Relaxed structures from a DFT study of C on O's site in ZrO2 (P42/nmc)

They can include metastable forms and reference structures, such as a clean host or a free molecule. Learned potentials proposed many of the starting structures, and made any amorphous part.

A periodic cell (CO39Zr20, charge -2), relaxed in r2SCAN:
60
Lattice="3.6008 7.2017 -5.2272 3.6008 7.2017 5.2272 7.2017 -3.6008 -5.2272" pbc="T T T"
O 9.911 2.692 -8.113
O 8.104 4.479 -7.552
Zr 6.293 4.482 -6.547
Zr 9.904 4.479 -6.544
O 6.302 2.701 -5.488
O 9.949 2.676 -5.504
O 6.454 6.241 -5.498
O 9.904 6.272 -5.508
O 13.347 9.881 -5.512
O 8.112 0.878 -4.968
O 4.487 4.523 -4.967
O 8.177 4.443 -4.936
O 8.175 8.077 -4.917
O 11.644 8.088 -4.928
Zr 8.093 -0.985 -3.965
Zr 11.691 6.283 -3.953
Zr 4.51 6.381 -3.961
Zr 4.489 2.745 -3.888
Zr 8.115 2.656 -3.885
Zr 8.101 6.246 -3.915
Zr 8.092 9.892 -3.934
Zr 11.711 9.911 -3.936
O 6.296 -0.906 -2.877
O 2.673 2.73 -2.889
O 6.301 2.701 -2.898
O 9.933 2.677 -2.89
O 6.308 6.305 -2.873
O 9.918 6.321 -2.876
O 6.292 9.911 -2.884
O 9.903 9.902 -2.887
O 4.502 8.101 -2.373
O 4.503 0.902 -2.347
O 8.085 0.973 -2.307
O 4.522 4.432 -2.306
O 8.103 4.499 -2.344
O 8.103 8.126 -2.325
O 11.708 8.125 -2.329
O 8.098 11.68 -2.327
Zr 2.587 0.879 -1.268
Zr 6.263 0.892 -1.297
Zr 2.724 4.487 -1.317
Zr 6.344 4.511 -1.295
Zr 10.022 4.52 -1.275
Zr 6.303 8.126 -1.32
Zr 9.913 8.122 -1.317
Zr 6.282 11.715 -1.316
O 2.853 2.722 -0.282
O 6.302 2.7 -0.285
O 6.298 6.334 -0.277
O 9.758 6.358 -0.272
O 6.259 9.925 -0.275
C 0.901 0.896 0.107
O 4.498 8.103 0.191
O 4.558 4.513 0.3
O 8.021 4.527 0.313
O 8.03 8.157 0.29
Zr 4.516 6.32 1.272
Zr 8.104 6.355 1.313
O 6.288 6.277 2.354
O 4.506 8.103 2.705

A periodic cell (CO39Zr20), relaxed in r2SCAN:
60
Lattice="3.6008 7.2017 -5.2272 3.6008 7.2017 5.2272 7.2017 -3.6008 -5.2272" pbc="T T T"
O 9.861 2.708 -8.087
O 8.083 4.57 -7.602
Zr 6.303 4.48 -6.542
Zr 9.888 4.507 -6.541
O 6.302 2.702 -5.513
O 9.962 2.666 -5.506
O 6.449 6.214 -5.489
O 9.941 6.31 -5.525
O 13.384 9.861 -5.487
O 8.119 0.896 -5.003
O 4.482 4.505 -5.002
O 8.205 4.454 -4.991
O 8.135 8.072 -4.966
O 11.645 8.127 -4.991
Zr 8.143 -0.949 -3.963
Zr 4.457 6.348 -3.962
Zr 11.669 6.376 -3.991
Zr 4.452 2.709 -3.908
Zr 8.149 2.693 -3.908
Zr 8.071 6.226 -3.911
Zr 8.102 9.876 -3.945
Zr 11.701 9.928 -3.946
O 6.346 -0.876 -2.884
O 2.613 2.49 -2.888
O 6.301 2.698 -2.941
O 9.988 2.908 -2.886
O 9.938 6.108 -2.885
O 6.255 6.276 -2.881
O 6.341 9.896 -2.861
O 9.902 9.9 -2.894
O 4.627 0.905 -2.406
O 8.195 1.049 -2.363
O 4.408 4.353 -2.363
O 7.976 4.497 -2.406
O 8.12 8.032 -2.375
O 4.501 8.102 -2.353
O 11.677 8.055 -2.402
O 8.129 11.749 -2.402
Zr 6.412 0.914 -1.352
Zr 6.19 4.49 -1.352
Zr 2.637 4.495 -1.309
Zr 6.316 8.097 -1.314
Zr 9.9 8.127 -1.315
Zr 6.367 11.71 -1.308
Zr 2.938 0.881 -1.235
Zr 9.665 4.523 -1.235
O 2.822 2.744 -0.261
O 6.303 2.701 -0.303
O 6.265 6.294 -0.295
O 9.759 6.389 -0.263
O 6.243 9.937 -0.28
C 0.901 0.9 0.086
O 4.56 4.477 0.237
O 8 8.149 0.236
O 8.069 4.532 0.262
O 4.501 8.101 0.384
Zr 4.534 6.226 1.238
Zr 8.131 6.377 1.316
O 6.264 6.494 2.345
O 4.5 8.104 3.844

A periodic cell (CO39Zr20, charge +2), relaxed in r2SCAN:
60
Lattice="3.6008 7.2017 -5.2272 3.6008 7.2017 5.2272 7.2017 -3.6008 -5.2272" pbc="T T T"
O 9.795 2.718 -8.034
O 8.098 4.613 -7.614
Zr 6.283 4.397 -6.588
Zr 9.932 4.577 -6.581
O 6.368 2.622 -5.531
O 9.744 2.799 -5.458
O 9.929 6.322 -5.471
O 5.671 6.644 -5.424
O 13.494 9.815 -5.414
O 8.109 0.84 -4.992
O 4.562 4.399 -5.023
O 7.816 4.669 -5.023
O 8.022 8.037 -5.018
O 11.676 8.127 -5.031
Zr 8.225 -1.058 -4.041
Zr 4.53 2.618 -3.991
Zr 11.705 6.37 -4.02
Zr 8.104 9.902 -3.999
Zr 8.103 2.746 -3.942
Zr 11.67 9.902 -3.931
Zr 4.41 6.115 -3.807
Zr 8.175 6.3 -3.833
O 2.686 2.464 -2.972
O 6.448 -0.944 -2.873
O 6.28 2.747 -2.916
O 9.986 2.898 -2.871
O 6.295 6.238 -2.87
O 6.329 9.819 -2.914
O 9.899 10.008 -2.874
O 9.971 6.117 -2.836
O 4.712 0.84 -2.489
O 8.202 1.069 -2.41
O 4.38 4.473 -2.387
O 8.015 4.468 -2.419
O 4.52 8.002 -2.367
O 8.176 8.037 -2.4
O 11.677 8.039 -2.427
O 8.085 11.72 -2.435
Zr 6.45 0.904 -1.379
Zr 2.99 1.063 -1.394
Zr 9.668 4.391 -1.262
Zr 6.202 4.499 -1.346
Zr 2.587 4.636 -1.259
Zr 6.352 8.049 -1.34
Zr 9.936 7.974 -1.258
Zr 6.352 11.693 -1.329
O 6.224 2.671 -0.289
O 2.846 2.835 -0.311
O 6.317 6.285 -0.258
O 6.256 9.893 -0.332
O 9.9 6.212 -0.193
C 1.267 0.653 -0.07
O 8.067 4.46 0.22
O 4.517 4.56 0.209
O 8.114 8.061 0.174
O 4.482 8.088 0.371
Zr 4.575 6.252 1.298
Zr 8.179 6.289 1.338
O 6.299 6.453 2.405
O 4.502 8.159 3.786

A periodic cell (CO39Zr20, charge +4), relaxed in r2SCAN:
60
Lattice="3.6008 7.2017 -5.2272 3.6008 7.2017 5.2272 7.2017 -3.6008 -5.2272" pbc="T T T"
O 9.758 2.66 -7.931
O 8.064 4.559 -7.713
Zr 6.271 4.309 -6.656
Zr 9.827 4.546 -6.565
O 6.318 2.605 -5.509
O 9.863 2.769 -5.382
O 10.025 6.294 -5.427
O 13.592 9.953 -5.321
O 5.648 7.06 -5.209
O 8.092 7.963 -5.16
O 4.696 4.573 -5.067
O 7.895 4.651 -5.108
O 11.749 8.178 -5.066
O 8.126 0.896 -5.005
Zr 4.574 2.695 -4.062
Zr 11.757 6.408 -4.022
Zr 8.032 9.814 -3.991
Zr 8.114 -0.823 -3.858
Zr 8.123 2.78 -3.936
Zr 11.671 9.924 -3.921
Zr 8.196 6.285 -3.82
Zr 4.399 6.154 -3.624
O 2.734 2.523 -2.911
O 6.321 2.794 -2.913
O 6.289 9.746 -2.866
O 9.886 9.916 -2.859
O 6.361 -0.97 -2.809
O 9.985 2.88 -2.772
O 9.971 6.113 -2.814
O 6.311 6.222 -2.812
O 4.772 0.895 -2.618
O 8.022 4.493 -2.478
O 8.155 8.026 -2.471
O 8.082 11.684 -2.49
O 8.206 0.95 -2.442
O 4.382 4.463 -2.417
O 11.675 7.989 -2.424
O 4.46 7.95 -2.302
Zr 3.111 1.019 -1.552
Zr 6.444 0.873 -1.315
Zr 6.208 4.456 -1.342
Zr 9.609 4.486 -1.28
Zr 9.906 7.991 -1.318
Zr 6.314 8.087 -1.282
Zr 6.396 11.817 -1.286
Zr 2.59 4.539 -1.214
O 6.227 2.645 -0.265
O 6.353 9.996 -0.289
O 2.703 2.642 -0.219
O 6.277 6.232 -0.194
O 9.858 6.267 -0.153
C 1.118 0.773 -0.111
O 8.035 4.456 0.145
O 8.033 8.08 0.123
O 4.432 4.455 0.161
O 4.649 8.103 0.454
Zr 4.527 6.201 1.233
Zr 8.108 6.306 1.267
O 6.277 6.464 2.5
O 4.526 8.267 3.84

A periodic cell (CO39Zr20, charge -1, atomic moments summing to 0.7 μB), relaxed in r2SCAN:
60
Lattice="3.6008 7.2017 -5.2272 3.6008 7.2017 5.2272 7.2017 -3.6008 -5.2272" pbc="T T T"
O 9.917 2.681 -8.101
O 8.106 4.471 -7.564
Zr 6.301 4.473 -6.553
Zr 9.904 4.473 -6.53
O 6.302 2.701 -5.478
O 9.943 2.666 -5.502
O 6.449 6.234 -5.51
O 9.928 6.287 -5.504
O 13.452 9.956 -5.501
O 8.114 0.874 -4.96
O 4.486 4.526 -4.959
O 8.185 4.45 -4.946
O 8.175 8.078 -4.936
O 11.701 8.125 -4.943
Zr 11.71 6.298 -3.965
Zr 8.063 -0.937 -3.893
Zr 4.494 2.738 -3.897
Zr 8.11 2.662 -3.896
Zr 4.54 6.333 -3.89
Zr 8.113 6.259 -3.938
Zr 8.085 9.871 -3.921
Zr 11.721 9.932 -3.922
O 6.276 -0.912 -2.872
O 2.687 2.724 -2.887
O 6.302 2.7 -2.885
O 9.918 2.679 -2.888
O 6.328 6.312 -2.871
O 9.919 6.31 -2.885
O 6.287 9.921 -2.874
O 9.903 9.901 -2.884
O 4.507 0.902 -2.354
O 8.098 4.499 -2.352
O 8.089 0.942 -2.317
O 4.517 4.462 -2.317
O 4.502 8.102 -2.347
O 8.101 8.132 -2.337
O 11.704 8.113 -2.332
O 8.103 11.692 -2.331
Zr 2.622 0.83 -1.336
Zr 6.269 0.906 -1.289
Zr 2.706 4.459 -1.304
Zr 6.337 4.498 -1.287
Zr 9.986 4.571 -1.34
Zr 6.303 8.131 -1.304
Zr 9.906 8.131 -1.324
Zr 6.299 11.744 -1.303
O 2.752 2.647 -0.272
O 6.302 2.7 -0.271
O 6.276 6.318 -0.275
O 9.76 6.367 -0.283
O 6.263 9.936 -0.274
C 0.9 0.897 0.127
O 4.5 8.102 0.208
O 4.503 4.477 0.285
O 8.023 4.526 0.293
O 8.02 8.152 0.28
Zr 4.496 6.303 1.262
Zr 8.092 6.342 1.291
O 6.287 6.289 2.344
O 4.504 8.102 2.713

A periodic cell (CO39Zr20, charge +1, atomic moments summing to 0.7 μB), relaxed in r2SCAN:
60
Lattice="3.6008 7.2017 -5.2272 3.6008 7.2017 5.2272 7.2017 -3.6008 -5.2272" pbc="T T T"
O 9.855 2.728 -8.078
O 8.072 4.582 -7.61
Zr 6.305 4.484 -6.54
Zr 9.879 4.507 -6.535
O 6.302 2.701 -5.501
O 9.946 2.658 -5.502
O 6.451 6.224 -5.485
O 9.942 6.316 -5.517
O 13.414 9.882 -5.475
O 8.114 0.882 -5.003
O 4.488 4.52 -5.002
O 8.199 4.455 -4.998
O 8.15 8.077 -4.98
O 11.667 8.138 -5.017
Zr 11.683 6.384 -4.006
Zr 8.145 -0.903 -3.883
Zr 4.46 2.702 -3.923
Zr 8.142 2.698 -3.923
Zr 8.086 6.235 -3.916
Zr 4.454 6.302 -3.882
Zr 8.11 9.876 -3.942
Zr 11.693 9.928 -3.943
O 6.342 -0.897 -2.881
O 2.626 2.503 -2.873
O 6.301 2.7 -2.922
O 9.975 2.895 -2.872
O 9.959 6.085 -2.882
O 6.258 6.297 -2.879
O 6.347 9.874 -2.852
O 9.902 9.9 -2.886
O 4.64 0.895 -2.421
O 8.196 0.96 -2.406
O 4.407 4.442 -2.406
O 7.964 4.507 -2.42
O 8.131 8.021 -2.384
O 4.501 8.102 -2.357
O 11.678 8.06 -2.415
O 8.128 11.744 -2.414
Zr 6.415 0.915 -1.348
Zr 2.626 4.477 -1.303
Zr 6.187 4.488 -1.348
Zr 6.324 8.099 -1.308
Zr 9.899 8.123 -1.313
Zr 6.377 11.729 -1.303
Zr 2.979 0.869 -1.245
Zr 9.624 4.534 -1.244
O 6.304 2.701 -0.297
O 6.265 6.288 -0.288
O 9.758 6.38 -0.258
O 6.261 9.945 -0.276
O 2.792 2.722 -0.249
C 0.901 0.899 0.036
O 4.538 4.465 0.211
O 8.055 4.527 0.248
O 8.005 8.148 0.228
O 4.501 8.102 0.373
Zr 4.519 6.218 1.222
Zr 8.115 6.368 1.311
O 6.244 6.517 2.347
O 4.501 8.104 3.897

A periodic cell (CO39Zr20, charge +3, atomic moments summing to 0.7 μB), relaxed in r2SCAN:
60
Lattice="3.6008 7.2017 -5.2272 3.6008 7.2017 5.2272 7.2017 -3.6008 -5.2272" pbc="T T T"
O 9.763 2.686 -7.98
O 8.058 4.57 -7.695
Zr 6.271 4.302 -6.648
Zr 9.824 4.539 -6.585
O 6.349 2.595 -5.511
O 9.837 2.78 -5.402
O 10.009 6.263 -5.434
O 13.529 9.857 -5.368
O 5.632 7.058 -5.186
O 4.697 4.534 -5.069
O 7.868 4.656 -5.089
O 8.11 7.961 -5.128
O 8.14 0.871 -5
O 11.691 8.14 -5.041
Zr 4.559 2.69 -4.036
Zr 11.737 6.387 -3.997
Zr 8.05 9.85 -4.007
Zr 8.095 -0.873 -3.892
Zr 8.111 2.766 -3.929
Zr 11.669 9.904 -3.938
Zr 8.183 6.277 -3.81
Zr 4.405 6.166 -3.704
O 2.731 2.507 -2.943
O 6.303 2.794 -2.922
O 6.284 9.748 -2.905
O 9.894 9.916 -2.862
O 6.364 -0.958 -2.809
O 10.004 2.874 -2.801
O 9.965 6.126 -2.817
O 6.31 6.203 -2.817
O 4.736 0.878 -2.576
O 8.046 4.468 -2.453
O 8.152 8.03 -2.45
O 8.074 11.649 -2.49
O 8.187 0.993 -2.428
O 4.383 4.478 -2.423
O 11.688 7.998 -2.412
O 4.469 7.947 -2.286
Zr 3.067 1.026 -1.488
Zr 6.215 4.476 -1.351
Zr 6.421 0.857 -1.306
Zr 9.664 4.439 -1.252
Zr 9.91 7.988 -1.313
Zr 6.322 8.088 -1.292
Zr 6.362 11.767 -1.325
Zr 2.613 4.572 -1.233
O 2.857 2.727 -0.288
O 6.224 2.654 -0.281
O 6.329 9.98 -0.311
O 6.337 6.251 -0.201
O 9.831 6.276 -0.157
C 1.097 0.871 -0.035
O 8.043 8.099 0.142
O 8.06 4.448 0.175
O 4.497 4.517 0.168
O 4.657 8.093 0.465
Zr 4.547 6.222 1.263
Zr 8.1 6.312 1.267
O 6.256 6.448 2.511
O 4.518 8.335 3.84

A periodic cell (CO39Zr20, charge +6), relaxed in r2SCAN:
60
Lattice="3.6008 7.2017 -5.2272 3.6008 7.2017 5.2272 7.2017 -3.6008 -5.2272" pbc="T T T"
O 9.814 2.631 -7.989
O 8.089 4.491 -7.671
Zr 6.287 4.411 -6.583
Zr 9.948 4.579 -6.549
O 5.643 6.687 -5.46
O 6.273 2.667 -5.448
O 9.879 2.77 -5.429
O 10.054 6.414 -5.413
O 8.004 7.999 -5.158
O 7.92 4.698 -5.104
O 12.019 8.329 -5.101
O 8.101 0.978 -5.029
O 4.505 4.472 -4.954
Zr 11.805 6.476 -4.095
Zr 4.569 2.62 -4.023
Zr 8.091 2.845 -3.971
Zr 8.031 9.754 -3.989
Zr 8.219 6.34 -3.851
Zr 8.118 -0.738 -3.83
Zr 11.563 9.927 -3.761
Zr 4.479 6.029 -3.531
O 6.31 -0.924 -2.782
O 2.677 2.591 -2.85
O 6.353 2.74 -2.813
O 9.818 2.901 -2.799
O 9.995 6.13 -2.822
O 6.319 6.367 -2.846
O 6.373 9.951 -2.769
O 9.777 10.026 -2.77
O 4.716 0.947 -2.571
O 8.164 0.868 -2.477
O 7.918 4.611 -2.504
O 8.177 8.043 -2.472
O 4.492 8.079 -2.48
O 11.604 8.084 -2.471
O 4.438 4.413 -2.288
O 8.11 12.009 -2.322
Zr 3.04 1.055 -1.527
Zr 6.417 0.927 -1.389
Zr 9.563 4.625 -1.443
Zr 6.372 11.57 -1.365
Zr 6.324 7.982 -1.299
Zr 6.233 4.366 -1.227
Zr 2.549 4.524 -1.217
Zr 9.906 8.027 -1.234
O 2.49 2.564 -0.162
O 6.224 6.188 -0.21
O 10.085 6.199 -0.156
O 6.332 9.853 -0.237
O 7.005 13.926 -0.185
O 6.241 2.604 -0.13
O 8.142 4.389 0.128
O 8.107 7.985 0.121
O 4.354 4.407 0.269
O 4.535 8.121 0.326
Zr 4.466 6.229 1.244
Zr 8.121 6.241 1.324
O 6.379 6.477 2.411
O 4.504 7.847 3.474
C 4.522 7.033 4.47

A periodic cell (CO39Zr20, charge +5, atomic moments summing to 0.7 μB), relaxed in r2SCAN:
60
Lattice="3.6008 7.2017 -5.2272 3.6008 7.2017 5.2272 7.2017 -3.6008 -5.2272" pbc="T T T"
O 9.819 2.674 -8.017
O 8.069 4.519 -7.649
Zr 9.916 4.59 -6.557
Zr 6.264 4.456 -6.549
O 6.3 2.684 -5.451
O 5.695 6.54 -5.536
O 9.855 2.791 -5.448
O 10.05 6.417 -5.428
O 7.933 4.709 -5.082
O 8 8.034 -5.102
O 11.982 8.33 -5.08
O 8.108 0.978 -5.007
O 4.509 4.432 -4.944
Zr 11.801 6.47 -4.073
Zr 4.562 2.618 -3.991
Zr 8.092 2.85 -3.977
Zr 8.043 9.832 -3.951
Zr 8.121 -0.752 -3.839
Zr 8.206 6.359 -3.836
Zr 11.573 9.944 -3.765
Zr 4.476 6.063 -3.588
O 2.691 2.573 -2.857
O 6.314 6.359 -2.857
O 6.315 -0.934 -2.812
O 6.343 2.743 -2.822
O 9.832 2.869 -2.829
O 9.993 6.142 -2.832
O 6.353 9.934 -2.784
O 9.806 9.991 -2.765
O 4.702 0.924 -2.521
O 8.159 0.861 -2.451
O 7.946 4.597 -2.484
O 8.167 8.049 -2.431
O 4.494 8.081 -2.43
O 11.636 8.085 -2.449
O 8.111 11.884 -2.377
O 4.434 4.452 -2.304
Zr 3.017 1.043 -1.477
Zr 6.419 0.945 -1.369
Zr 9.607 4.615 -1.422
Zr 6.318 8.013 -1.297
Zr 6.377 11.63 -1.347
Zr 6.23 4.409 -1.25
Zr 2.571 4.546 -1.209
Zr 9.913 8.057 -1.245
C 0.927 -0.023 -0.581
O 6.305 9.878 -0.251
O 6.954 13.757 -0.287
O 2.534 2.622 -0.179
O 6.265 6.211 -0.223
O 10.058 6.228 -0.174
O 6.239 2.644 -0.149
O 8.164 4.4 0.145
O 8.112 8.021 0.152
O 4.374 4.458 0.257
O 4.546 8.125 0.369
Zr 4.483 6.261 1.296
Zr 8.113 6.257 1.313
O 6.358 6.472 2.377
O 4.512 7.875 3.489

A periodic cell (CO39Zr20, charge +6), relaxed in r2SCAN:
60
Lattice="3.6008 7.2017 -5.2272 3.6008 7.2017 5.2272 7.2017 -3.6008 -5.2272" pbc="T T T"
O 10.036 6.083 -7.951
O 10.001 2.869 -7.944
O 8.021 4.495 -7.595
Zr 6.151 4.479 -6.539
Zr 9.73 4.509 -6.385
O 6.26 2.743 -5.38
O 6.101 6.203 -5.364
O 13.674 9.993 -5.385
O 9.923 2.698 -5.348
O 9.85 6.366 -5.333
O 8.054 1.108 -5.145
O 8.13 4.552 -5.039
O 11.756 8.169 -5.042
O 7.776 8.1 -4.878
O 4.758 8.094 -4.322
Zr 7.944 -0.567 -4.097
Zr 8.079 2.802 -3.954
Zr 4.375 5.947 -4.01
Zr 11.825 6.309 -3.86
Zr 8.236 6.361 -3.933
Zr 8.198 9.878 -3.923
Zr 4.637 2.619 -3.79
Zr 11.784 9.894 -3.798
C 5.572 8.113 -3.324
O 2.815 2.615 -2.774
O 9.792 2.846 -2.751
O 9.949 6.327 -2.8
O 5.914 9.236 -2.798
O 9.942 9.865 -2.786
O 6.401 2.627 -2.698
O 5.883 6.995 -2.749
O 8.212 0.794 -2.501
O 4.613 4.53 -2.438
O 7.869 4.809 -2.439
O 11.817 8.095 -2.448
O 7.905 11.515 -2.444
O 4.596 0.746 -2.296
O 8.13 8.11 -2.292
Zr 9.721 4.599 -1.445
Zr 9.981 8.163 -1.363
Zr 6.458 0.815 -1.339
Zr 2.777 0.855 -1.326
Zr 2.762 4.51 -1.244
Zr 6.264 11.821 -1.182
Zr 6.272 4.347 -1.092
Zr 6.578 8.075 -0.863
O 2.52 2.768 -0.158
O 10.005 6.267 -0.186
O 6.229 9.916 -0.18
O 6.167 2.557 -0.115
O 6.366 6.204 -0.096
O 8.115 4.391 0.19
O 4.507 4.482 0.218
O 4.519 8.084 0.181
O 7.99 11.503 0.153
O 8.191 8.027 0.376
Zr 4.423 6.335 1.338
Zr 8.077 6.14 1.445
O 6.229 6.272 2.463
O 4.481 8.138 2.987

A periodic cell (CO39Zr20, charge +4), relaxed in r2SCAN:
60
Lattice="3.6008 7.2017 -5.2272 3.6008 7.2017 5.2272 7.2017 -3.6008 -5.2272" pbc="T T T"
O 9.877 2.741 -8.076
O 8.028 4.517 -7.667
Zr 9.91 4.536 -6.506
Zr 6.252 4.672 -6.505
O 9.777 2.665 -5.463
O 6.245 2.832 -5.467
O 6.974 -1.61 -5.361
O 6.153 6.427 -5.355
O 10.053 6.421 -5.442
O 8.112 4.628 -5.098
O 8.081 8.134 -5.127
O 7.875 0.877 -5.007
O 4.355 4.5 -4.952
O 12.118 8.263 -4.953
C 7.484 -2.719 -4.911
Zr 8 2.755 -4.062
Zr 4.507 2.608 -3.96
Zr 8.023 6.401 -3.985
Zr 8.082 9.867 -3.957
Zr 11.726 6.303 -3.924
Zr 11.639 9.93 -3.846
Zr 8.169 -0.753 -3.706
Zr 4.557 6.147 -3.688
O 6.255 -0.914 -2.869
O 6.255 2.585 -2.863
O 2.729 2.725 -2.8
O 9.794 2.73 -2.823
O 9.804 6.286 -2.803
O 9.856 9.882 -2.818
O 6.338 6.325 -2.735
O 6.376 9.947 -2.734
O 7.861 4.456 -2.614
O 4.452 0.863 -2.49
O 8.067 8.127 -2.47
O 11.654 8.084 -2.408
O 8.095 11.787 -2.355
O 8.121 0.83 -2.332
O 4.493 4.513 -2.326
O 4.54 8.142 -2.27
Zr 9.65 4.498 -1.779
Zr 6.241 0.907 -1.4
Zr 2.727 0.965 -1.414
Zr 9.859 8.305 -1.393
Zr 2.623 4.461 -1.283
Zr 6.318 7.974 -1.284
Zr 6.354 11.476 -1.274
Zr 6.264 4.447 -1.232
O 6.337 2.662 -0.192
O 10.592 3.373 -0.168
O 6.349 9.72 -0.152
O 2.534 2.643 -0.139
O 6.261 6.24 -0.12
O 8.202 4.485 0.057
O 8.358 7.899 0.145
O 4.423 4.457 0.245
O 4.385 8.06 0.289
Zr 4.438 6.274 1.323
Zr 7.991 6.209 1.376
O 6.253 6.336 2.449
O 4.484 8.158 2.827

A periodic cell (CO39Zr20, charge +2), relaxed in r2SCAN:
60
Lattice="3.6008 7.2017 -5.2272 3.6008 7.2017 5.2272 7.2017 -3.6008 -5.2272" pbc="T T T"
O 9.884 2.742 -8.059
O 8.112 4.557 -7.6
Zr 6.312 4.572 -6.497
Zr 9.924 4.665 -6.508
O 6.276 2.727 -5.452
O 9.919 2.853 -5.481
O 6.108 6.431 -5.481
O 13.553 9.931 -5.461
O 6.599 -1.047 -5.428
O 9.842 6.432 -5.407
C 7.686 -2.1 -5.136
O 8.013 4.632 -5.012
O 7.966 8.272 -5.032
O 8.176 1.014 -4.921
O 4.497 4.527 -4.947
O 11.761 8.142 -4.898
Zr 8.04 2.836 -3.958
Zr 4.503 2.666 -3.948
Zr 4.471 6.383 -3.921
Zr 8.098 6.439 -3.907
Zr 11.722 6.352 -3.863
Zr 11.722 9.978 -3.941
Zr 8.21 9.933 -3.787
Zr 8.169 -0.651 -3.62
O 9.837 2.738 -2.895
O 6.292 6.468 -2.888
O 6.276 -0.82 -2.756
O 2.742 2.746 -2.755
O 6.283 2.749 -2.829
O 9.901 6.322 -2.839
O 9.963 9.937 -2.781
O 6.398 9.984 -2.754
O 8.014 4.599 -2.452
O 4.545 0.955 -2.428
O 4.511 4.667 -2.392
O 8.158 8.14 -2.363
O 8.145 11.813 -2.37
O 11.703 8.108 -2.323
O 4.515 8.196 -2.343
O 8.104 0.977 -2.209
Zr 2.744 0.844 -1.514
Zr 9.89 4.394 -1.493
Zr 6.299 4.521 -1.367
Zr 2.692 4.715 -1.359
Zr 6.273 1.005 -1.256
Zr 6.293 8.07 -1.294
Zr 9.955 8.1 -1.275
Zr 6.383 11.698 -1.215
O 6.101 6.252 -0.257
O 1.751 2.145 -0.196
O 6.304 2.796 -0.172
O 6.395 9.88 -0.173
O 4.117 4.339 0.234
O 8.124 4.556 0.189
O 8.194 7.983 0.21
O 4.493 8.204 0.219
Zr 4.44 6.332 1.246
Zr 8.149 6.249 1.358
O 6.34 6.346 2.331
O 4.504 8.031 2.718

A periodic cell (CO95Zr48, charge -2), relaxed in r2SCAN:
144
Lattice="0 -7.2017 10.4544 7.2017 -10.8025 0 7.2017 10.8025 0" pbc="T T T"
C 0.9 0.896 0.124
O 8.096 8.148 0.243
O 4.435 -6.276 0.288
O 8.106 -6.349 0.253
O 4.569 -2.73 0.293
O 8.103 -2.728 0.298
O 11.635 -2.728 0.294
O 4.599 0.897 0.309
O 8.101 0.898 0.3
O 11.6 0.901 0.311
O 4.566 4.526 0.289
O 8.099 4.527 0.271
Zr 8.1 -8.189 1.282
Zr 8.103 -4.551 1.307
Zr 4.504 -4.504 1.323
Zr 11.7 -4.503 1.32
Zr 4.494 -0.908 1.304
Zr 8.102 -0.909 1.307
Zr 11.71 -0.906 1.303
Zr 0.902 -0.821 1.284
Zr 4.491 2.704 1.3
Zr 8.101 2.712 1.294
Zr 11.711 2.706 1.301
Zr 8.101 6.346 1.295
O 2.705 -4.504 2.337
O 6.299 -4.499 2.346
O 9.905 -4.5 2.346
O 6.307 -0.906 2.35
O 6.308 2.707 2.343
O 9.896 2.706 2.344
O 6.297 6.299 2.338
O 6.296 -8.097 2.365
O 9.907 -8.096 2.363
O 2.707 -0.911 2.363
O 9.895 -0.906 2.35
O 13.497 -0.914 2.361
O 8.101 -9.904 2.916
O 4.505 -6.299 2.897
O 8.101 -6.23 2.923
O 0.901 -2.778 2.912
O 4.501 -2.706 2.906
O 8.102 -2.712 2.908
O 11.702 -2.707 2.907
O 4.502 0.901 2.904
O 8.101 0.901 2.895
O 11.702 0.897 2.905
O 4.497 4.503 2.898
O 8.101 4.511 2.855
Zr 6.293 -9.896 3.931
Zr 2.688 -6.304 3.901
Zr 6.305 -6.307 3.927
Zr 9.899 -6.308 3.925
Zr 2.695 -2.695 3.923
Zr 6.304 -2.708 3.928
Zr 9.9 -2.708 3.927
Zr 13.508 -2.695 3.922
Zr 2.709 0.905 3.93
Zr 6.304 0.896 3.921
Zr 9.898 0.895 3.921
Zr 6.313 4.5 3.901
O 6.293 -11.699 4.965
O 6.302 -8.1 4.973
O 9.901 -8.101 4.971
O 2.698 -4.506 4.952
O 6.303 -4.506 4.963
O 9.901 -4.507 4.963
O 13.506 -4.506 4.954
O 2.708 -0.897 4.967
O 6.298 -0.904 4.958
O 9.907 -0.905 4.958
O 6.308 2.702 4.952
O 9.896 2.701 4.953
O 8.102 4.5 5.417
O 4.494 -9.896 5.518
O 8.101 -9.901 5.519
O 4.49 -6.304 5.505
O 8.101 -6.309 5.52
O 11.713 -6.305 5.505
O 0.9 -2.687 5.499
O 4.501 -2.707 5.519
O 8.101 -2.704 5.511
O 11.703 -2.708 5.519
O 4.508 0.907 5.518
O 8.102 0.889 5.492
Zr 8.102 -11.703 6.548
Zr 0.901 -4.518 6.5
Zr 8.102 -4.508 6.55
Zr 4.499 -0.902 6.538
Zr 8.101 -0.901 6.54
Zr 11.704 -0.902 6.538
Zr 8.102 2.716 6.501
Zr 4.498 -8.086 6.561
Zr 8.102 -8.103 6.559
Zr 11.705 -8.087 6.562
Zr 4.496 -4.517 6.558
Zr 11.708 -4.518 6.557
O 6.3 -11.7 7.571
O 9.903 -11.701 7.571
O 2.685 -8.128 7.568
O 6.302 -8.118 7.581
O 9.901 -8.118 7.58
O 2.685 -4.473 7.566
O 6.303 -4.487 7.572
O 9.901 -4.487 7.573
O 13.519 -4.479 7.568
O 6.3 -0.904 7.564
O 9.903 -0.905 7.564
O 6.317 2.672 7.566
O 0.901 -6.303 7.929
O 8.101 -13.49 8.108
O 4.506 -9.915 8.128
O 8.102 -9.914 8.133
O 4.517 -6.303 8.104
O 8.102 -6.302 8.127
O 11.687 -6.304 8.104
O 4.506 -2.691 8.125
O 8.101 -2.691 8.117
O 11.698 -2.691 8.125
O 4.495 0.888 8.127
O 8.102 0.883 8.1
Zr 6.304 -13.516 9.143
Zr 2.697 -9.893 9.14
Zr 2.698 -2.714 9.144
Zr 6.305 0.912 9.142
Zr 6.302 -9.92 9.171
Zr 9.902 -9.919 9.172
Zr 2.585 -6.306 9.185
Zr 6.278 -6.304 9.158
Zr 9.926 -6.304 9.158
Zr 13.62 -6.301 9.182
Zr 6.304 -2.687 9.162
Zr 9.898 -2.686 9.161
O 6.141 -15.272 10.181
O 6.322 -11.735 10.19
O 9.886 -11.734 10.19
O 2.863 -8.139 10.179
O 6.336 -8.118 10.18
O 9.869 -8.117 10.18
O 13.331 -8.134 10.174
O 2.867 -4.471 10.177
O 6.334 -4.489 10.174
O 9.865 -4.487 10.174
O 6.317 -0.873 10.183
O 9.882 -0.872 10.183
